Relaxed structures: YScSb4

Hydrostatic pressure was applied to YScSb4. The atoms and the lattice relaxed at each pressure.

YScSb4 (Amm2), at 0.5 GPa, relaxed in PBE (VASP):
{"group": "Amm2", "cell": {"a": 4.395, "b": 4.303, "c": 16.403}, "sites": [["Sb", "2a", 0, 0, 0.4338], ["Sb", "2a", 0, 0, 0.7455], ["Sb", "2b", 0.5, 0, 0.2466], ["Sb", "2b", 0.5, 0, 0.572], ["Sc", "2a", 0, 0, 0.1058], ["Y", "2b", 0.5, 0, 0.8962]]}

YScSb4 (Amm2), at 1 GPa, relaxed in PBE (VASP):
{"group": "Amm2", "cell": {"a": 4.394, "b": 4.292, "c": 16.316}, "sites": [["Sb", "2a", 0, 0, 0.4338], ["Sb", "2a", 0, 0, 0.7456], ["Sb", "2b", 0.5, 0, 0.2466], ["Sb", "2b", 0.5, 0, 0.572], ["Sc", "2a", 0, 0, 0.1054], ["Y", "2b", 0.5, 0, 0.8966]]}

YScSb4 (Amm2), at 1.5 GPa, relaxed in PBE (VASP):
{"group": "Amm2", "cell": {"a": 4.394, "b": 4.281, "c": 16.229}, "sites": [["Sb", "2a", 0, 0, 0.4338], ["Sb", "2a", 0, 0, 0.7456], ["Sb", "2b", 0.5, 0, 0.2466], ["Sb", "2b", 0.5, 0, 0.5721], ["Sc", "2a", 0, 0, 0.105], ["Y", "2b", 0.5, 0, 0.8969]]}
